Crystal record: Pt3Se6S2 (P1)

Pt3Se6S2 was built from Ni3O8 (R-3) by replacing Ni by Pt, then replacing O by Se, then replacing 25% of the Se by S in an ordered pattern.

r2SCAN: meta-GGA DFT (our DFT code), gave the structure
HSE06: hybrid DFT (our DFT code), relaxed for itself
PBEsol: plane-wave DFT (our DFT code), relaxed for itself

Computing times, on virtual CPUs of a shared AMD EPYC server
Method | k-points | One run
r2SCAN (our DFT code) | 6×6×6 | 3.4 min on 2 CPUs
PBEsol (our DFT code) | 6×6×6 | 3.9 min on 1 CPU
LAK (VASP) | 6×6×6 | not given
HSE06 (our DFT code) | 6×6×6 | 5 min on 16 CPUs
One run is the wall time to compute the 11-atom cell from scratch, at fixed geometry with those k-points, plus any analysis of its bands, orbitals and charges, which differs between methods.

The formation energy's elemental references include the S8 molecule. HSE06 tends to make a metal's bands too wide and its moments too large, so a GGA is often nearer to measurement. The density of states is a broadened average over interpolated bands, and can be 20% or more from the value at the Fermi level itself.

Property | r2SCAN | HSE06 | PBEsol
Formation energy (eV/atom) | −0.213 | −0.190 | −0.234
Volume per atom (Å³) | 20.21 | 19.90 | 19.21
Bulk modulus (GPa) | n/a | n/a | 66
Density of states within 0.4 eV of E_F (states/eV per atom) | 0.43 | 0.26 | 0.47
Shear modulus (GPa) | n/a | n/a | 41
Debye temperature from elasticity (K) | n/a | n/a | 265

It has no band gap in r2SCAN, and the states at the Fermi level are mainly Se p and Pt d. It has none in HSE06 either.

At 0 K, r2SCAN finds no imaginary vibration at the zone centre.

The crystal is triclinic (P1). Its primitive cell in extended XYZ format, in Å:
11
Lattice="4.3285 2.517 3.5058 -4.2697 2.4634 3.4689 -0.0171 -4.9434 3.4591" pbc="T T T"
S 0.005 0.003 1.489
S 1.298 1.912 6.623
Se 0.019 0.025 8.924
Se -1.202 -1.804 3.847
Se 2.163 -0.065 3.903
Se -2.141 0.099 6.529
Se -0.963 1.896 3.906
Se 1.001 -1.886 6.555
Pt -4.261 0.037 5.147
Pt 2.108 1.226 1.746
Pt -2.107 1.186 1.752